Relaxed structures: SiGa

In SiGa, every Ga atom was replaced by Ge or In. Each began in the structure of SiGa, and the atoms and the lattice relaxed within its symmetry.

SiIn (F-43m), unstable to distortion according to a learned potential, relaxed in LDA (Quantum ESPRESSO) (doubtful):
{"group": "F-43m", "cell": {"a": 5.946}, "sites": [["In", "4a", 0, 0, 0], ["Si", "4d", 0.25, 0.25, 0.75]]}
